Relaxed structures: GeSi3O8

Biaxial strain was applied to GeSi3O8 in the (001) plane. Positive strain is tensile. Indices refer to the conventional cell of the ordered crystal (Cmmm). On the tetragonal axes of the simpler crystal in which Si and Ge aren't told apart, (001) is of the type {001}. The atoms and the rest of the lattice relaxed, so that the only stress is the imposed one.

GeSi3O8 (Cmmm), -1.5% biaxial strain in the (001) plane, relaxed in PBEsol (VASP):
{"group": "Cmmm", "cell": {"a": 5.894, "b": 5.943, "c": 5.522}, "sites": [["Ge", "2d", 0, 0, 0.5], ["O", "4i", 0, 0.3044, 0], ["O", "4j", 0, 0.3133, 0.5], ["O", "8o", 0.1994, 0, 0.2386], ["Si", "2a", 0, 0, 0], ["Si", "4l", 0, 0.5, 0.2456]]}

GeSi3O8 (Cmmm), +1.5% biaxial strain in the (001) plane, relaxed in PBEsol (VASP):
{"group": "Cmmm", "cell": {"a": 6.074, "b": 6.124, "c": 5.433}, "sites": [["Ge", "2d", 0, 0, 0.5], ["O", "4i", 0, 0.3078, 0], ["O", "4j", 0, 0.3155, 0.5], ["O", "8o", 0.1969, 0, 0.2385], ["Si", "2a", 0, 0, 0], ["Si", "4l", 0, 0.5, 0.2462]]}

GeSi3O8 (Cmmm), +3% biaxial strain in the (001) plane, relaxed in PBEsol (VASP):
{"group": "Cmmm", "cell": {"a": 6.163, "b": 6.215, "c": 5.395}, "sites": [["Ge", "2d", 0, 0, 0.5], ["O", "4i", 0, 0.3101, 0], ["O", "4j", 0, 0.3171, 0.5], ["O", "8o", 0.1952, 0, 0.2384], ["Si", "2a", 0, 0, 0], ["Si", "4l", 0, 0.5, 0.2464]]}

GeSi3O8 (Cmmm), +3% biaxial strain in the (001) plane, other dimensions held, relaxed in PBEsol (VASP):
{"group": "Cmmm", "cell": {"a": 6.163, "b": 6.215, "c": 5.473}, "sites": [["Ge", "2d", 0, 0, 0.5], ["O", "4i", 0, 0.3102, 0], ["O", "4j", 0, 0.3172, 0.5], ["O", "8o", 0.195, 0, 0.2383], ["Si", "2a", 0, 0, 0], ["Si", "4l", 0, 0.5, 0.2462]]}
